In3Al3P2Sb3As (P1)

This crystal was modelled from In3Ga3P2Sb4 (C222; itself made from InGaSb2 by substitution) by replacing 25% of the Sb by As in an ordered pattern, then replacing Ga by Al.

How was it computed?
r2SCAN: meta-GGA DFT (VASP), gave the structure
HSE06: hybrid DFT (VASP), at the r2SCAN geometry
PBEsol: plane-wave DFT (VASP), relaxed for itself

Computing times, on virtual CPUs of a shared Intel Xeon server
Method | k-points | One run
r2SCAN (VASP) | 6×6×6 | 7.7 min on 16 CPUs
PBEsol (VASP) | 6×6×6 | 4 min on 16 CPUs
HSE06 (VASP) | 3×3×3 | 19 min on 16 CPUs
One run is the wall time to compute the 12-atom cell from scratch, at fixed geometry with those k-points, plus any analysis of its bands, orbitals and charges, which differs between methods.

Spin-orbit coupling is left out of the properties listed below, though the crystal holds Sb. The formation energy's elemental references include orthorhombic P.

Where are the atoms?
data_In3Al3P2Sb3As
_symmetry_space_group_name_H-M 'P1'
_symmetry_Int_Tables_number 1
_cell_length_a 6.048
_cell_length_b 6.065
_cell_length_c 9.547
_cell_angle_alpha 90.01
_cell_angle_beta 108.24
_cell_angle_gamma 90.02
loop_
_atom_site_label
_atom_site_fract_x
_atom_site_fract_y
_atom_site_fract_z
P1 0.4978 0.7689 0.5021
P2 0.0015 0.2289 0.507
Al1 0.3144 0.9908 0.6487
Al2 0.0099 0.9879 0.9896
Al3 0.6806 0.0037 0.3614
In1 0.4871 0.5162 0.9928
In2 0.1747 0.4919 0.3528
In3 0.8321 0.5103 0.6546
As1 0.1622 0.7702 0.819
Sb1 0.6585 0.2302 0.8239
Sb2 0.8395 0.7715 0.1761
Sb3 0.3416 0.2294 0.172

What does the calculation predict?
Method | Band gap (eV) | Formation energy (eV/atom) | Volume per atom (Å³) | Harmonic-mean electron mass (m_e)
r2SCAN | 0.85 | −0.337 | 27.72 | 0.105
HSE06 | 1.10 | n/a | n/a | n/a
PBEsol | 0.42 | −0.178 | 27.45 | 0.064

In r2SCAN the gap is direct.

What is known of its stability?
At 0 K, the machine-learned potential MACE-MPA-0 finds no imaginary vibration in a supercell of 24 atoms.